Relaxed structures from a DFT study of Co on Si's site in Si2ON2 (Cmc21)

They can include metastable forms and reference structures, such as a clean host or a free molecule. Learned potentials proposed many of the starting structures, and made any amorphous part.

A periodic cell (CoN32O16Si31, atomic moments summing to 4.4 μB), relaxed in r2SCAN:
80
Lattice="8.8846 -5.5009 0 -8.8846 -5.5009 0 0 -5.5009 -9.712" pbc="T T T"
Si -1.573 -10.173 -9.707
Si 7.243 -10.142 -9.698
O -4.469 -12.545 -9.492
O 4.467 -12.533 -9.509
O 0.003 -9.851 -9.459
O -0.134 -15.192 -9.373
N -2.62 -14.432 -8.957
N -1.953 -11.683 -8.955
N 1.934 -11.704 -8.963
N 6.938 -11.674 -8.953
N 2.527 -8.973 -8.967
N -2.499 -8.927 -8.953
N 2.633 -14.391 -8.919
N 1.93 -6.268 -8.931
Si 1.573 -11.854 -7.287
Si -1.565 -11.833 -7.284
Si -5.963 -9.087 -7.254
Si -2.841 -9.074 -7.273
Si 2.856 -9.093 -7.28
Si 5.98 -9.067 -7.271
Si -1.578 -6.307 -7.284
Si 1.565 -6.334 -7.266
O 0.002 -12.187 -7.045
O -4.4 -9.425 -6.975
O 4.419 -9.402 -6.977
O -0.009 -6.63 -7.019
N -2.508 -13.058 -6.527
N 2.515 -13.078 -6.525
N -6.912 -10.329 -6.53
N -1.902 -10.312 -6.531
N 1.926 -10.335 -6.54
N 6.923 -10.304 -6.53
N -2.491 -7.558 -6.526
N 2.482 -7.584 -6.527
Si -1.556 -10.165 -4.852
Si 1.579 -10.187 -4.862
Si -6.006 -7.44 -4.859
Si -2.864 -7.416 -4.854
Si 2.876 -7.428 -4.866
Si 6.017 -7.411 -4.852
Si -1.572 -4.664 -4.861
Si 1.577 -4.684 -4.862
O 0.014 -9.845 -4.587
O -4.438 -7.105 -4.598
O 4.443 -7.086 -4.612
O 0.006 -4.351 -4.629
N -1.947 -11.67 -4.099
N 1.928 -11.716 -4.133
N -6.381 -8.95 -4.106
N -2.485 -8.924 -4.101
N 2.526 -8.945 -4.129
N 6.4 -8.921 -4.1
N -1.947 -6.17 -4.099
N 1.94 -6.197 -4.106
Si 2.901 -9.076 -2.461
Si -7.325 -6.365 -2.464
Si -2.874 -9.072 -2.431
Si -1.574 -6.328 -2.427
Si 1.569 -6.348 -2.435
Si 7.306 -6.317 -2.425
Si -2.849 -3.573 -2.428
Si 2.865 -3.6 -2.435
O -0.008 -12.155 -2.191
O -4.446 -9.406 -2.191
O 4.464 -9.401 -2.182
O -0.004 -6.668 -2.188
N 1.973 -10.346 -1.79
N -1.964 -10.316 -1.67
N -6.408 -7.594 -1.682
N -2.51 -7.562 -1.672
N 2.501 -7.586 -1.681
N 6.403 -7.57 -1.671
N -1.933 -4.817 -1.67
N 1.942 -4.84 -1.677
Si -2.9 -7.408 -0.001
Si 2.903 -7.402 -0.012
Si 1.57 -4.693 -0.004
Co -7.328 -4.645 -0.022
Si 2.867 -1.958 -0.014
Si -2.855 -1.913 -0.002

A periodic cell (CoN32O16Si31, charge +2, atomic moments summing to 0.8 μB), relaxed in r2SCAN:
80
Lattice="8.8846 -5.5009 0 -8.8846 -5.5009 0 0 -5.5009 -9.712" pbc="T T T"
Co -7.344 -10.135 -9.686
O -4.425 -12.592 -9.464
O 4.466 -12.599 -9.481
O 0.005 -9.849 -9.468
O -0.073 -15.224 -9.425
N -2.517 -14.434 -8.959
N 2.599 -14.432 -8.955
N -6.913 -11.694 -8.968
N -1.924 -11.693 -8.958
N 1.959 -11.682 -8.957
N 6.941 -11.689 -8.966
N -2.484 -8.944 -8.958
N 2.486 -8.916 -8.956
Si -1.555 -11.839 -7.285
Si 1.582 -11.835 -7.279
Si -2.839 -9.088 -7.284
Si 2.869 -9.081 -7.278
Si 6.013 -9.078 -7.274
Si -1.58 -6.328 -7.289
Si 1.564 -6.329 -7.257
Si -5.975 -9.1 -7.238
O 4.439 -9.4 -7.052
O -0.001 -6.653 -7.081
O 0.016 -12.171 -7.041
O -4.413 -9.433 -7.033
N -2.489 -13.072 -6.53
N 2.514 -13.077 -6.532
N -6.935 -10.321 -6.53
N -1.919 -10.326 -6.531
N 1.953 -10.325 -6.524
N 6.938 -10.322 -6.534
N -2.487 -7.574 -6.535
N 2.495 -7.569 -6.527
Si -1.561 -10.179 -4.856
Si 1.575 -10.174 -4.853
Si -5.988 -7.423 -4.853
Si -2.854 -7.426 -4.862
Si 2.88 -7.415 -4.854
Si 6.023 -7.427 -4.857
Si -1.568 -4.676 -4.861
Si 1.57 -4.667 -4.851
O 0.01 -9.863 -4.589
O -4.425 -7.101 -4.608
O 4.45 -7.108 -4.607
O 0.004 -4.344 -4.62
N -1.938 -11.69 -4.103
N 1.965 -11.682 -4.089
N -6.379 -8.934 -4.107
N -2.485 -8.937 -4.109
N 2.499 -8.932 -4.097
N 6.394 -8.939 -4.104
N -1.932 -6.187 -4.108
N 1.953 -6.178 -4.103
Si -2.866 -9.078 -2.443
Si 2.914 -9.052 -2.439
Si -7.316 -6.387 -2.435
Si -1.565 -6.338 -2.437
Si 1.565 -6.328 -2.437
Si 7.312 -6.333 -2.436
Si -2.844 -3.588 -2.433
Si 2.888 -3.606 -2.442
O 0.004 -12.134 -2.165
O -4.431 -9.419 -2.185
O 4.461 -9.394 -2.164
O 0.005 -6.663 -2.183
N 2.021 -10.36 -1.671
N -1.951 -10.325 -1.682
N -6.373 -7.592 -1.685
N -2.491 -7.575 -1.679
N 2.49 -7.574 -1.675
N 6.41 -7.582 -1.677
N -1.936 -4.831 -1.675
N 1.955 -4.829 -1.674
Si -2.85 -7.412 -0.011
Si 2.902 -7.381 -0.025
Si -1.563 -4.684 -0.004
Si 1.565 -4.67 -0.009
Si 7.237 -4.684 -0.013
Si -2.845 -1.944 -0.009
Si 2.918 -1.946 -0.035

A periodic cell (CoN32O16Si31, charge +2, atomic moments summing to 2.5 μB), relaxed in r2SCAN:
80
Lattice="8.8846 -5.5009 0 -8.8846 -5.5009 0 0 -5.5009 -9.712" pbc="T T T"
Co -7.377 -10.171 -9.707
Si 7.263 -10.14 -9.707
O -4.433 -12.571 -9.475
O 4.459 -12.633 -9.464
O 0.018 -9.854 -9.472
O -0.088 -15.094 -9.382
N -2.563 -14.425 -8.957
N -6.909 -11.727 -8.99
N -1.936 -11.678 -8.954
N 1.962 -11.691 -8.957
N 6.945 -11.664 -8.97
N -2.458 -8.923 -8.954
N 2.503 -8.94 -8.962
N 2.547 -14.416 -8.933
Si -1.558 -11.833 -7.282
Si 1.582 -11.841 -7.28
Si -2.843 -9.076 -7.286
Si 2.866 -9.09 -7.279
Si 6.001 -9.07 -7.272
Si -1.58 -6.315 -7.293
Si 1.57 -6.334 -7.269
Si -5.992 -9.089 -7.245
O -4.42 -9.419 -7.069
O 0 -6.643 -7.102
O 0.012 -12.163 -7.043
O 4.433 -9.394 -7.023
N -2.489 -13.065 -6.524
N 2.511 -13.077 -6.524
N -6.923 -10.334 -6.534
N -1.928 -10.319 -6.527
N 1.95 -10.331 -6.527
N 6.935 -10.311 -6.532
N -2.486 -7.563 -6.534
N 2.485 -7.578 -6.531
Si -1.556 -10.173 -4.853
Si 1.58 -10.188 -4.855
Si -5.989 -7.437 -4.855
Si -2.853 -7.417 -4.858
Si 2.874 -7.427 -4.855
Si 6.019 -7.417 -4.85
Si -1.565 -4.664 -4.86
Si 1.575 -4.683 -4.855
O 0.016 -9.867 -4.592
O -4.426 -7.109 -4.601
O 4.443 -7.108 -4.615
O 0.01 -4.343 -4.627
N -1.944 -11.678 -4.095
N 1.955 -11.705 -4.103
N -6.367 -8.954 -4.112
N -2.472 -8.925 -4.104
N 2.505 -8.947 -4.098
N 6.399 -8.928 -4.099
N -1.934 -6.175 -4.105
N 1.945 -6.194 -4.106
Si -2.852 -9.072 -2.436
Si 2.917 -9.072 -2.439
Si -7.309 -6.412 -2.449
Si -1.563 -6.326 -2.432
Si 1.568 -6.348 -2.437
Si 7.319 -6.324 -2.428
Si -2.846 -3.578 -2.427
Si 2.899 -3.629 -2.449
O 0.009 -12.148 -2.168
O -4.417 -9.427 -2.185
O 4.465 -9.413 -2.161
O 0.003 -6.665 -2.178
N 2.024 -10.396 -1.686
N -1.921 -10.307 -1.672
N -6.372 -7.619 -1.691
N -2.491 -7.563 -1.675
N 2.491 -7.594 -1.675
N 6.399 -7.564 -1.675
N -1.929 -4.818 -1.672
N 1.969 -4.849 -1.677
Si -2.859 -7.403 -0.005
Si 2.889 -7.403 -0.02
Si -1.552 -4.673 -0.003
Si 1.578 -4.685 -0.013
Si 2.923 -1.973 -0.043
Si -2.844 -1.923 -0.006

A periodic cell (CoN32O16Si31, charge -5, atomic moments summing to 1.9 μB), relaxed in r2SCAN:
80
Lattice="8.8846 -5.5009 0 -8.8846 -5.5009 0 0 -5.5009 -9.712" pbc="T T T"
Co 0.996 -15.491 -9.696
Si -2.869 -12.995 -9.701
Si 2.903 -12.962 -9.709
Si 2.803 -7.371 -9.695
Si -2.826 -7.337 -9.71
O 4.476 -12.493 -9.553
O -4.445 -12.652 -9.518
O -0.009 -9.882 -9.506
N -2.446 -14.466 -8.958
N -1.972 -11.683 -8.973
N 1.957 -11.679 -8.98
N 7.019 -11.67 -8.992
N 2.521 -8.964 -8.997
N -2.503 -8.909 -8.984
N 1.838 -6.281 -8.977
N 2.594 -14.384 -8.944
O -0.03 -5.057 -7.646
Si 1.305 -6.183 -7.391
Si -1.574 -11.829 -7.306
Si 1.605 -11.829 -7.306
Si -5.986 -9.097 -7.336
Si 6.011 -9.121 -7.322
Si -2.838 -8.998 -7.292
Si 2.836 -8.998 -7.306
Si -1.294 -6.192 -7.341
O 0.009 -12.123 -7.078
O 4.416 -9.341 -7.087
O -4.391 -9.355 -7.005
O 0.003 -7.142 -6.788
N -1.93 -10.304 -6.566
N 1.955 -10.306 -6.556
N -2.487 -7.503 -6.574
N 2.505 -7.508 -6.58
N -2.475 -13.084 -6.546
N 2.5 -13.071 -6.533
N -6.758 -10.354 -6.463
N 6.73 -10.38 -6.431
Si -1.562 -10.155 -4.891
Si 1.607 -10.159 -4.868
Si -6.024 -7.422 -4.878
Si -2.856 -7.401 -4.929
Si 2.864 -7.393 -4.948
Si 6.019 -7.419 -4.887
Si -1.606 -4.682 -4.864
Si 1.603 -4.678 -4.888
O -0.005 -4.387 -4.668
O 0.013 -9.855 -4.649
O -4.439 -7.119 -4.621
O 4.454 -7.076 -4.643
N -1.953 -11.67 -4.157
N 1.945 -11.691 -4.16
N 2.534 -8.893 -4.165
N -6.42 -8.911 -4.093
N -2.484 -8.912 -4.137
N 6.411 -8.907 -4.086
N -1.967 -6.18 -4.075
N 1.965 -6.171 -4.097
Si -2.853 -9.101 -2.452
Si 2.82 -9.081 -2.452
Si 7.316 -6.318 -2.467
O -0.012 -12.257 -2.36
Si -7.329 -6.26 -2.438
Si -1.581 -6.336 -2.42
Si 1.605 -6.318 -2.436
Si -2.883 -3.553 -2.424
Si 2.85 -3.525 -2.429
O -4.453 -9.36 -2.242
O 4.434 -9.374 -2.227
O 0.009 -6.596 -2.2
N 1.85 -10.257 -1.879
N -1.988 -10.352 -1.744
N -2.479 -7.589 -1.677
N 6.405 -7.565 -1.688
N -6.397 -7.534 -1.693
N 2.538 -7.531 -1.701
N -1.972 -4.821 -1.675
N 1.946 -4.796 -1.687
Si -1.164 -10.135 -0.066
Si -1.6 -4.665 -0.002
Si 1.589 -4.674 -0.006

A periodic cell (CoN32O16Si31, charge -4, atomic moments summing to 1 μB), relaxed in r2SCAN:
80
Lattice="8.8846 -5.5009 0 -8.8846 -5.5009 0 0 -5.5009 -9.712" pbc="T T T"
Si -1.196 -15.701 -9.68
Co 0.955 -15.633 -9.688
Si 2.861 -12.971 -9.693
Si 2.838 -7.407 -9.693
O -4.423 -12.678 -9.503
O 4.432 -12.512 -9.536
O -0.019 -9.851 -9.512
N -2.397 -14.448 -8.987
N -1.958 -11.679 -8.984
N 1.919 -11.686 -8.967
N 6.963 -11.718 -9.021
N 2.524 -8.984 -8.979
N -2.54 -8.927 -8.998
N 2.543 -14.399 -8.937
N 1.9 -6.3 -8.935
O 8.61 -10.235 -8.114
Si -1.275 -6.094 -7.424
Si -1.588 -11.805 -7.311
Si 1.581 -11.836 -7.293
Si -6 -9.073 -7.336
Si 2.889 -9.069 -7.305
Si 6.061 -9.092 -7.336
Si -2.836 -8.974 -7.298
Si 1.584 -6.318 -7.315
O 4.468 -9.377 -7.118
O -0.011 -12.099 -7.049
O -4.401 -9.297 -6.989
O 0.089 -6.793 -6.79
N -2.49 -13.06 -6.554
N -1.95 -10.291 -6.569
N -2.385 -7.493 -6.588
N 2.456 -13.078 -6.51
N -6.82 -10.349 -6.498
N 1.988 -10.328 -6.533
N 6.817 -10.34 -6.457
N 2.553 -7.578 -6.528
Si -1.57 -10.16 -4.894
Si 1.605 -10.183 -4.851
Si -6.008 -7.423 -4.864
Si -2.82 -7.396 -4.947
Si 2.876 -7.431 -4.868
Si 6.022 -7.423 -4.883
Si -1.585 -4.676 -4.862
Si 1.603 -4.679 -4.881
O 0.014 -9.871 -4.677
O -4.415 -7.112 -4.677
O 0.01 -4.364 -4.655
O 4.455 -7.099 -4.61
N -1.959 -11.67 -4.151
N 1.971 -11.689 -4.108
N -6.393 -8.927 -4.095
N -2.472 -8.908 -4.14
N 2.503 -8.922 -4.112
N 6.395 -8.921 -4.1
N -1.947 -6.173 -4.089
N 1.966 -6.18 -4.095
Si 7.3 -6.322 -2.456
O -0.034 -12.304 -2.354
Si -2.832 -9.101 -2.449
Si 2.779 -9.106 -2.393
Si -7.361 -6.285 -2.401
Si -1.582 -6.323 -2.434
Si 1.597 -6.319 -2.426
Si -2.92 -3.568 -2.439
Si 2.867 -3.538 -2.425
O -4.435 -9.362 -2.229
O 4.397 -9.417 -2.212
O 0.004 -6.589 -2.193
N 1.765 -10.265 -1.782
N -1.946 -10.339 -1.724
N -2.472 -7.578 -1.695
N 6.346 -7.566 -1.712
N -6.397 -7.548 -1.674
N 2.502 -7.547 -1.682
N -1.981 -4.814 -1.688
N 1.953 -4.802 -1.681
Si -2.843 -7.483 -0.015
Si -1.609 -4.658 -0.017
Si 1.573 -4.68 -0.005
Si -2.884 -1.875 -0.024

A periodic cell (CoN32O16Si31, charge -4, atomic moments summing to 2.7 μB), relaxed in r2SCAN:
80
Lattice="8.8846 -5.5009 0 -8.8846 -5.5009 0 0 -5.5009 -9.712" pbc="T T T"
Si -2.867 -12.976 -9.702
Si -1.604 -10.16 -9.71
Si -1.146 -15.622 -9.546
O -4.452 -12.65 -9.508
O 4.445 -12.539 -9.53
O -0.01 -9.87 -9.502
N 2.531 -14.402 -8.954
N -1.981 -11.67 -8.961
N 1.931 -11.694 -8.995
N 6.984 -11.697 -9.002
N 2.514 -8.976 -9.004
N -2.514 -8.915 -8.98
N 1.846 -6.305 -8.958
N -2.43 -14.427 -8.931
O -0.327 -4.773 -7.959
Si -1.315 -6.098 -7.371
Si -1.589 -11.81 -7.294
Si 1.58 -11.843 -7.32
Si -6.002 -9.092 -7.349
Si 2.856 -9.051 -7.325
Si 6.022 -9.085 -7.29
Si -2.835 -8.983 -7.286
Si 1.508 -6.308 -7.33
O -0.008 -12.12 -7.07
O 4.427 -9.344 -7.098
O -4.406 -9.33 -7.018
O 0.05 -6.842 -6.756
N 2.478 -13.083 -6.551
N 1.96 -10.325 -6.57
N 2.523 -7.556 -6.563
N -2.419 -7.502 -6.565
N -2.485 -13.058 -6.522
N -6.836 -10.356 -6.516
N -1.942 -10.292 -6.549
N 6.71 -10.368 -6.402
Si 1.603 -10.182 -4.884
Si -1.561 -10.147 -4.874
Si -6.011 -7.446 -4.901
Si -2.834 -7.396 -4.924
Si 2.883 -7.42 -4.911
Si 6.035 -7.405 -4.855
Si 1.583 -4.693 -4.899
Si -1.615 -4.678 -4.841
O 0.024 -9.845 -4.661
O -4.433 -7.122 -4.66
O -0.009 -4.381 -4.678
O 4.457 -7.076 -4.624
N 1.935 -11.722 -4.183
N 2.549 -8.932 -4.17
N -1.937 -11.66 -4.128
N -6.402 -8.942 -4.119
N -2.471 -8.902 -4.121
N 6.416 -8.898 -4.072
N -1.967 -6.172 -4.06
N 1.954 -6.193 -4.116
Si 2.841 -9.102 -2.461
Si -7.326 -6.313 -2.48
Si -2.827 -9.105 -2.426
Si -1.585 -6.331 -2.41
Si 1.593 -6.335 -2.447
Si 7.313 -6.287 -2.424
Si 2.871 -3.557 -2.448
Si -2.876 -3.55 -2.415
O -0.01 -12.246 -2.302
O -4.438 -9.368 -2.239
O 4.44 -9.39 -2.212
O 0.005 -6.61 -2.195
N 1.885 -10.309 -1.893
N -1.948 -10.324 -1.7
N -6.395 -7.563 -1.706
N -2.486 -7.575 -1.666
N 2.515 -7.563 -1.712
N 6.386 -7.555 -1.687
N -1.962 -4.812 -1.67
N 1.95 -4.815 -1.703
Co 1.14 -10.111 -0.081
Si 2.875 -7.473 -0.01
Si 1.575 -4.687 -0.026
Si -2.854 -1.859 -0.006
Si 2.816 -1.902 -0.005

A periodic cell (CoN64O32Si63, charge -1, atomic moments summing to 3.6 μB), relaxed in r2SCAN:
160
Lattice="-8.8846 0 9.712 8.8846 0 9.712 -8.8846 11.0019 0" pbc="T T T"
N -6.342 7.527 0.744
Si -2.925 1.931 2.434
Si -1.573 4.669 2.42
Si -6.01 7.424 2.427
Si -7.311 10.171 2.419
O -4.437 7.101 2.691
O -8.894 9.884 2.718
N -1.975 0.698 3.176
N 1.97 0.68 3.179
N -2.514 3.441 3.177
N -6.941 6.183 3.181
N -6.399 8.918 3.198
Si -1.579 0.839 4.843
Si 1.574 0.826 4.839
Si -6.013 3.582 4.845
Si -1.57 6.337 4.849
Si -11.757 9.088 4.849
Si -2.874 3.589 4.852
Si -7.311 6.325 4.856
Si -6.021 9.073 4.859
O -0.003 1.15 5.08
O -4.443 3.929 5.093
O -8.883 6.657 5.101
O -4.447 9.399 5.107
N -6.364 2.07 5.577
N -2.497 2.081 5.607
N 2.487 2.068 5.613
N -6.946 4.815 5.609
N -1.942 4.828 5.604
N -6.388 7.564 5.618
N -2.498 7.575 5.609
N -10.837 10.332 5.608
N -6.944 10.32 5.611
Si -6.027 1.916 7.269
Si -2.873 1.932 7.28
Si 2.855 1.923 7.282
Si -7.309 4.66 7.287
Si -1.572 4.681 7.277
Si 1.57 4.677 7.279
Si -11.751 7.426 7.282
Si -6.019 7.418 7.288
Si -2.873 7.428 7.283
Si -10.463 10.183 7.281
Si -7.316 10.176 7.281
Si -1.579 10.179 7.288
O -4.441 1.614 7.516
O 4.428 1.605 7.519
O -8.888 4.345 7.523
O -0.002 4.359 7.524
O -4.445 7.094 7.528
O -8.89 9.854 7.523
N -6.975 0.68 7.899
N -1.949 0.689 8.039
N 1.932 0.683 8.041
N -6.369 3.435 8.035
N -2.477 3.434 8.036
N 2.477 3.428 8.038
N -10.827 6.184 8.039
N -6.948 6.179 8.037
N -1.942 6.19 8.037
N 1.947 6.18 8.033
N -11.379 8.935 8.034
N -6.389 8.934 8.035
N -2.514 8.937 8.038
Si -1.589 0.839 9.715
Si 1.562 0.83 9.714
Co -7.377 0.891 9.725
Si 7.236 0.879 9.725
Si -5.956 3.592 9.713
Si -2.854 3.607 9.706
Si 2.842 3.586 9.71
Si 5.961 3.592 9.711
Si -10.461 6.326 9.713
Si -7.313 6.319 9.712
Si -1.558 6.344 9.709
Si 1.577 6.329 9.707
Si -14.902 9.066 9.708
Si -11.756 9.083 9.707
Si -6.021 9.08 9.709
Si -2.873 9.09 9.713
O 4.399 3.984 9.935
O -4.397 4.053 9.891
O 0.01 6.693 9.946
O -13.323 9.399 9.935
O -0.012 1.163 9.96
O -9.069 1.418 10.028
O -8.887 6.645 9.963
O -4.45 9.405 9.961
N -6.185 2.128 10.508
N -2.524 2.083 10.471
N 2.499 2.068 10.466
N 6.198 2.06 10.455
N -10.843 4.814 10.462
N -6.929 4.819 10.463
N -1.899 4.827 10.465
N 1.893 4.807 10.46
N -11.38 7.575 10.467
N -6.388 7.568 10.459
N -2.495 7.577 10.464
N -15.837 10.219 10.491
N -10.836 10.328 10.468
N -6.952 10.319 10.462
N -1.951 10.333 10.462
Si 2.842 1.923 12.148
Si -7.305 4.658 12.132
Si -1.566 4.688 12.144
Si 1.563 4.679 12.14
Si -11.753 7.428 12.14
Si -6.014 7.416 12.13
Si -2.868 7.435 12.137
Si -10.454 10.179 12.139
Si -7.319 10.17 12.138
Si -1.572 10.196 12.134
Si -5.968 1.933 12.156
Si -2.862 1.934 12.157
O -8.885 4.349 12.378
O -0.002 4.353 12.416
O -4.439 7.095 12.376
O -8.888 9.822 12.373
O -4.406 1.598 12.508
O 4.401 1.595 12.455
N -1.91 0.695 12.889
N 1.908 0.684 12.887
N -6.383 3.439 12.918
N 2.492 3.442 12.884
N -2.495 3.452 12.897
N -10.822 6.186 12.887
N -6.943 6.178 12.886
N -1.941 6.197 12.895
N -11.39 8.943 12.892
N -6.377 8.93 12.874
N -2.501 8.945 12.889
Si -1.566 0.834 14.571
Si 1.572 0.82 14.575
Si -6.018 3.579 14.579
Si -2.872 3.586 14.57
Si -7.31 6.327 14.558
Si -1.571 6.336 14.57
Si -11.759 9.087 14.567
Si -6.018 9.069 14.55
O 0.001 1.161 14.83
O -4.444 3.908 14.83
O -8.882 6.66 14.809
O -4.447 9.404 14.803
N -2.498 2.076 15.32
N -6.945 4.823 15.322
N -1.946 4.827 15.325
N -6.374 7.558 15.309
N -2.495 7.58 15.321
N -10.838 10.329 15.321
N -6.972 10.283 15.28
Si -2.882 1.926 16.991
Si -1.575 4.67 17
Si -6.012 7.424 16.987
Si -7.326 10.167 16.975
O -4.438 7.095 17.231
O -8.901 9.814 17.216
N -6.389 8.924 17.738
N -1.98 0.677 17.75
N -2.519 3.438 17.752

A periodic cell (CoN64O32Si63, charge +1), relaxed in r2SCAN:
160
Lattice="-8.8846 0 9.712 8.8846 0 9.712 -8.8846 11.0019 0" pbc="T T T"
N -6.395 7.589 0.752
Si -2.885 1.928 2.447
Si -1.574 4.672 2.429
Si -6.014 7.425 2.432
Si -7.323 10.172 2.451
O -8.893 9.852 2.646
O -4.443 7.105 2.664
N -1.946 0.685 3.181
N 1.944 0.679 3.181
N -2.504 3.436 3.188
N -6.943 6.189 3.18
N -6.387 8.937 3.184
Si -1.572 0.829 4.857
Si 1.571 0.828 4.867
Si -6.015 3.584 4.858
Si -2.87 3.581 4.863
Si -7.314 6.335 4.855
Si -1.572 6.33 4.853
Si -11.751 9.08 4.859
Si -6.01 9.084 4.864
O 0.001 1.156 5.094
O -4.444 3.902 5.111
O -8.883 6.659 5.104
O -4.44 9.411 5.099
N -6.382 2.065 5.619
N -2.499 2.068 5.613
N 2.503 2.065 5.609
N -6.946 4.822 5.609
N -1.942 4.821 5.61
N -6.381 7.571 5.609
N -2.499 7.569 5.607
N -10.822 10.321 5.609
N -6.944 10.32 5.614
Si -5.986 1.938 7.283
Si -2.85 1.923 7.289
Si 2.869 1.919 7.287
Si -7.323 4.677 7.277
Si -1.567 4.676 7.281
Si 1.572 4.664 7.279
Si -11.746 7.423 7.283
Si -6.012 7.422 7.284
Si -2.872 7.417 7.279
Si -10.45 10.173 7.282
Si -7.311 10.17 7.29
Si -1.587 10.168 7.284
O -4.428 1.606 7.549
O 4.441 1.594 7.529
O -8.887 4.338 7.532
O 0.002 4.345 7.528
O -4.442 7.089 7.529
O -8.881 9.842 7.53
N -6.89 0.644 8.032
N -1.931 0.68 8.041
N 1.943 0.68 8.041
N -6.392 3.43 8.037
N -2.487 3.433 8.04
N 2.498 3.429 8.04
N -10.822 6.183 8.039
N -6.941 6.178 8.038
N -1.94 6.184 8.037
N 1.946 6.175 8.035
N -11.378 8.933 8.037
N -6.382 8.929 8.041
N -2.507 8.929 8.037
Si -1.562 0.826 9.714
Si 1.576 0.827 9.716
Si 7.23 0.827 9.709
Co -7.366 0.867 9.74
Si -11.771 3.595 9.707
Si -5.992 3.614 9.69
Si -2.847 3.577 9.713
Si 2.863 3.58 9.713
Si -10.456 6.326 9.712
Si -7.316 6.33 9.709
Si -1.571 6.331 9.71
Si 1.564 6.33 9.704
Si -14.86 9.064 9.678
Si -11.733 9.082 9.711
Si -6.017 9.077 9.715
Si -2.88 9.066 9.708
O -13.313 9.424 9.947
O 0.006 1.157 9.964
O -8.978 1.307 10.022
O -4.426 3.911 9.952
O 4.432 3.921 9.958
O -8.884 6.649 9.963
O 0 6.67 9.954
O -4.444 9.404 9.963
N -6.288 2.063 10.463
N -2.494 2.066 10.468
N 2.499 2.071 10.472
N 6.335 2.071 10.47
N -10.829 4.815 10.467
N -6.943 4.808 10.464
N -1.93 4.819 10.465
N 1.941 4.829 10.467
N -11.384 7.569 10.463
N -6.385 7.564 10.467
N -2.501 7.566 10.468
N -15.831 10.295 10.451
N -10.815 10.319 10.47
N -6.94 10.318 10.472
N -1.95 10.317 10.461
Si -2.845 1.921 12.144
Si 2.863 1.923 12.146
Si -7.314 4.666 12.14
Si -1.567 4.677 12.141
Si 1.571 4.676 12.142
Si -11.751 7.425 12.138
Si -6.013 7.419 12.14
Si -2.87 7.421 12.142
Si -10.447 10.172 12.144
Si -7.31 10.171 12.145
Si -1.588 10.177 12.141
Si -5.983 1.904 12.177
O -4.419 1.574 12.399
O 4.433 1.594 12.402
O -8.885 4.338 12.381
O 0.003 4.348 12.389
O -4.442 7.095 12.386
O -8.879 9.838 12.394
N -1.921 0.684 12.899
N 1.94 0.68 12.905
N -6.378 3.423 12.887
N -2.496 3.435 12.892
N 2.497 3.435 12.9
N -10.826 6.183 12.891
N -6.941 6.174 12.889
N -1.94 6.185 12.894
N -11.382 8.935 12.893
N -6.382 8.93 12.899
N -2.503 8.935 12.895
Si -1.568 0.828 14.574
Si 1.57 0.827 14.575
Si -6.009 3.577 14.571
Si -2.866 3.582 14.565
Si -7.315 6.324 14.561
Si -1.57 6.331 14.567
Si -11.753 9.079 14.565
Si -6.003 9.073 14.568
O 0.003 1.151 14.837
O -4.439 3.903 14.81
O -8.884 6.655 14.811
O -4.438 9.408 14.822
N -2.498 2.071 15.32
N -6.941 4.815 15.317
N -1.941 4.821 15.322
N -6.381 7.562 15.315
N -2.497 7.57 15.322
N -10.825 10.318 15.325
N -6.942 10.314 15.337
Si -2.878 1.932 16.988
Si -1.573 4.673 16.994
Si -6.003 7.396 16.981
Si -7.325 10.13 16.999
O -4.434 7.091 17.242
O -8.894 9.856 17.262
N -1.955 0.682 17.748
N -6.38 8.91 17.739
N -2.505 3.436 17.751
